Relaxed structures: Ga4SbBi3

Shear strain was applied to Ga4SbBi3 between [1-100] and [0001]. The strain is the decrease of the right angle between them, in hundredths of a radian. Indices refer to the conventional cell of the ordered crystal (R3m). On the cubic axes of the simpler crystal in which Sb and Bi aren't told apart, [0001] is of the type <111> and [1-100] is of the type <211>. Only the atoms relaxed in the strained cells.

Ga4SbBi3 (R3m), +1.12% shear strain between [1-100] and [0001], relaxed in r2SCAN (VASP) (doubtful: the differences between the cells may be largely numerical noise or rounding):
{"group": "Cm", "cell": {"a": 7.712, "b": 4.452, "c": 14.737, "beta": 99.4}, "sites": [["Bi", "2a", 0.067, 0, 0.2007], ["Bi", "2a", 0.0693, 0.5, 0.7063], ["Bi", "2a", 0.3181, 0.5, 0.4534], ["Ga", "2a", 0.0039, 0, 0.0115], ["Ga", "2a", 0.0053, 0.5, 0.5176], ["Ga", "2a", 0.2541, 0.5, 0.2645], ["Ga", "2a", 0.2565, 0, 0.7706], ["Sb", "2a", 0.3186, 0, 0.9538]]}

Ga4SbBi3 (R3m), +1.12% shear strain between [1-100] and [0001], relaxed in PBEsol (VASP):
{"group": "Cm", "cell": {"a": 7.686, "b": 4.438, "c": 14.688, "beta": 99.4}, "sites": [["Bi", "2a", 0.0671, 0, 0.2005], ["Bi", "2a", 0.0693, 0.5, 0.7064], ["Bi", "2a", 0.3185, 0.5, 0.4532], ["Ga", "2a", 0.0033, 0, 0.0113], ["Ga", "2a", 0.0057, 0.5, 0.5177], ["Ga", "2a", 0.2541, 0.5, 0.2644], ["Ga", "2a", 0.2565, 0, 0.7708], ["Sb", "2a", 0.3183, 0, 0.954]]}

Ga4SbBi3 (R3m), +2.25% shear strain between [1-100] and [0001], relaxed in r2SCAN (VASP) (doubtful: the differences between the cells may be largely numerical noise or rounding):
{"group": "Cm", "cell": {"a": 7.712, "b": 4.452, "c": 14.709, "beta": 98.77}, "sites": [["Bi", "2a", 0.0671, 0, 0.2007], ["Bi", "2a", 0.0703, 0.5, 0.7063], ["Bi", "2a", 0.3184, 0.5, 0.4534], ["Ga", "2a", 0.0033, 0, 0.0115], ["Ga", "2a", 0.0048, 0.5, 0.5176], ["Ga", "2a", 0.2534, 0.5, 0.2645], ["Ga", "2a", 0.2568, 0, 0.7706], ["Sb", "2a", 0.3187, 0, 0.9538]]}

Ga4SbBi3 (R3m), +2.25% shear strain between [1-100] and [0001], relaxed in PBEsol (VASP):
{"group": "Cm", "cell": {"a": 7.687, "b": 4.438, "c": 14.661, "beta": 98.77}, "sites": [["Bi", "2a", 0.0672, 0, 0.2005], ["Bi", "2a", 0.0704, 0.5, 0.7064], ["Bi", "2a", 0.3189, 0.5, 0.4533], ["Ga", "2a", 0.0026, 0, 0.0113], ["Ga", "2a", 0.0052, 0.5, 0.5177], ["Ga", "2a", 0.2534, 0.5, 0.2644], ["Ga", "2a", 0.2566, 0, 0.7708], ["Sb", "2a", 0.3185, 0, 0.954]]}

Ga4SbBi3 (R3m), +3.38% shear strain between [1-100] and [0001], relaxed in r2SCAN (VASP) (doubtful: the differences between the cells may be largely numerical noise or rounding):
{"group": "Cm", "cell": {"a": 7.713, "b": 4.452, "c": 14.682, "beta": 98.14}, "sites": [["Bi", "2a", 0.0676, 0, 0.2007], ["Bi", "2a", 0.0713, 0.5, 0.7062], ["Bi", "2a", 0.3189, 0.5, 0.4533], ["Ga", "2a", 0.0022, 0, 0.0116], ["Ga", "2a", 0.0044, 0.5, 0.5176], ["Ga", "2a", 0.2531, 0.5, 0.2645], ["Ga", "2a", 0.257, 0, 0.7706], ["Sb", "2a", 0.3184, 0, 0.9538]]}

Ga4SbBi3 (R3m), +3.38% shear strain between [1-100] and [0001], relaxed in PBEsol (VASP):
{"group": "Cm", "cell": {"a": 7.687, "b": 4.438, "c": 14.633, "beta": 98.14}, "sites": [["Bi", "2a", 0.0675, 0, 0.2005], ["Bi", "2a", 0.0712, 0.5, 0.7064], ["Bi", "2a", 0.3194, 0.5, 0.4533], ["Ga", "2a", 0.002, 0, 0.0113], ["Ga", "2a", 0.0048, 0.5, 0.5177], ["Ga", "2a", 0.2527, 0.5, 0.2645], ["Ga", "2a", 0.2565, 0, 0.7708], ["Sb", "2a", 0.3187, 0, 0.954]]}
